Relaxed structures: Pd7Te

The amount of Pt in Pd7Te was varied, by putting it in place of one Pd atom (next to 10 Pd and 2 Te) in cells of 32 and 8 atoms. In each cell the atoms and the lattice relaxed.

Pd7Te (Fm-3m), relaxed in MS2 (VASP):
{"group": "Fm-3m", "cell": {"a": 7.876}, "sites": [["Pd", "4a", 0, 0, 0], ["Pd", "24d", 0, 0.25, 0.25], ["Te", "4b", 0, 0, 0.5]]}

Pd7Te (Fm-3m), relaxed in HSE06 (our DFT code):
{"group": "Fm-3m", "cell": {"a": 7.928}, "sites": [["Pd", "4a", 0, 0, 0], ["Pd", "24d", 0, 0.25, 0.25], ["Te", "4b", 0, 0, 0.5]]}

Pd7Te (Fm-3m), relaxed in HSE12 (our DFT code):
{"group": "Fm-3m", "cell": {"a": 7.919}, "sites": [["Pd", "4a", 0, 0, 0], ["Pd", "24d", 0, 0.25, 0.25], ["Te", "4b", 0, 0, 0.5]]}

Pt substituting for Pd (next to 10 Pd and 2 Te) in Pd7Te (Fm-3m), 3.57% Pt, relaxed in r2SCAN (our DFT code):
{"group": "Cmmm", "cell": {"a": 11.212, "b": 11.261, "c": 7.953}, "sites": [["Pd", "2a", 0, 0, 0], ["Pd", "2c", 0, 0.5, 0.5], ["Pd", "2d", 0, 0, 0.5], ["Pd", "4e", 0.25, 0.25, 0], ["Pd", "4f", 0.25, 0.25, 0.5], ["Pd", "4g", 0.2494, 0.5, 0], ["Pd", "4j", 0, 0.2499, 0.5], ["Pd", "16r", 0.1249, 0.3753, 0.2501], ["Pd", "16r", 0.125, 0.125, 0.2503], ["Pt", "2b", 0, 0.5, 0], ["Te", "4h", 0.2499, 0, 0.5], ["Te", "4i", 0, 0.2479, 0]]}

Pt substituting for Pd (next to 10 Pd and 2 Te) in Pd7Te (Fm-3m), 3.57% Pt, relaxed in PBEsol (our DFT code):
{"group": "Cmmm", "cell": {"a": 11.124, "b": 11.168, "c": 7.881}, "sites": [["Pd", "2a", 0, 0, 0], ["Pd", "2c", 0, 0.5, 0.5], ["Pd", "2d", 0, 0, 0.5], ["Pd", "4e", 0.25, 0.25, 0], ["Pd", "4f", 0.25, 0.25, 0.5], ["Pd", "4g", 0.2495, 0.5, 0], ["Pd", "4j", 0, 0.2499, 0.5], ["Pd", "16r", 0.1249, 0.3752, 0.25], ["Pd", "16r", 0.1251, 0.125, 0.2504], ["Pt", "2b", 0, 0.5, 0], ["Te", "4h", 0.2498, 0.5, 0.5], ["Te", "4i", 0, 0.2473, 0]]}

Pt substituting for Pd (next to 10 Pd and 2 Te) in Pd7Te (Fm-3m), 3.57% Pt, relaxed in HSE06 (our DFT code):
{"group": "Cmmm", "cell": {"a": 11.178, "b": 11.241, "c": 7.934}, "sites": [["Pd", "2a", 0, 0, 0], ["Pd", "2c", 0, 0.5, 0.5], ["Pd", "2d", 0, 0, 0.5], ["Pd", "4e", 0.25, 0.25, 0], ["Pd", "4f", 0.25, 0.25, 0.5], ["Pd", "4g", 0.2493, 0.5, 0], ["Pd", "4j", 0, 0.2499, 0.5], ["Pd", "16r", 0.1249, 0.3755, 0.2502], ["Pd", "16r", 0.125, 0.1252, 0.2502], ["Pt", "2b", 0, 0.5, 0], ["Te", "4h", 0.2496, 0, 0.5], ["Te", "4i", 0, 0.248, 0]]}

Pt substituting for Pd (next to 10 Pd and 2 Te) in Pd7Te (Fm-3m), 14.3% Pt, relaxed in r2SCAN (our DFT code):
8
Lattice="0 3.9525 3.9525 3.9644 -0.0315 3.984 3.9644 3.984 -0.0315" pbc="T T T"
Pd 0 0 0
Pd 1.982 1.992 -0.016
Pd 1.982 -0.016 1.992
Pt 0 1.976 1.976
Pd 3.964 1.976 1.976
Pd 1.982 3.968 1.96
Pd 1.982 1.96 3.968
Te 3.964 3.953 3.953

Pt substituting for Pd (next to 10 Pd and 2 Te) in Pd7Te (Fm-3m), 14.3% Pt, relaxed in PBEsol (our DFT code):
8
Lattice="0 3.9233 3.9233 3.929 -0.0299 3.9532 3.929 3.9532 -0.0299" pbc="T T T"
Pd 0 0 0
Pd 1.965 1.977 -0.015
Pd 1.965 3.938 1.947
Pd 1.965 -0.015 1.977
Pt 0 1.962 1.962
Pd 3.929 1.962 1.962
Pd 1.965 1.947 3.938
Te 3.929 3.923 3.923

Pt substituting for Pd (next to 10 Pd and 2 Te) in Pd7Te (Fm-3m), 14.3% Pt, relaxed in MS2 (VASP):
8
Lattice="0 3.9281 3.9281 3.8916 -0.0397 3.9678 3.8916 3.9678 -0.0397" pbc="T T T"
Pd 0 0 0
Pd 1.946 1.984 -0.02
Pd 1.946 3.948 1.944
Pd 1.946 -0.02 1.984
Pt 0 1.964 1.964
Pd 3.892 1.964 1.964
Pd 1.946 1.944 3.948
Te 3.892 3.928 3.928

Pt substituting for Pd (next to 10 Pd and 2 Te) in Pd7Te (Fm-3m), 14.3% Pt, relaxed in HSE06 (our DFT code):
8
Lattice="0 3.9356 3.9356 3.9616 -0.0314 3.967 3.9616 3.967 -0.0314" pbc="T T T"
Pd 0 0 0
Pd 1.981 1.984 -0.016
Pd 1.981 -0.016 1.984
Pt 0 1.968 1.968
Pd 3.962 1.968 1.968
Pd 1.981 3.951 1.952
Te 3.962 3.936 3.936
Pd 1.981 1.952 3.951

Pt substituting for Pd (next to 10 Pd and 2 Te) in Pd7Te (Fm-3m), 14.3% Pt, relaxed in HSE12 (our DFT code):
8
Lattice="0 3.9241 3.9241 3.9775 -0.028 3.9521 3.9775 3.9521 -0.028" pbc="T T T"
Pd 0 0 0
Pd 1.989 1.976 -0.014
Pd 1.989 3.938 1.948
Pd 1.989 -0.014 1.976
Pt 0 1.962 1.962
Pd 3.978 1.962 1.962
Pd 1.989 1.948 3.938
Te 3.978 3.924 3.924
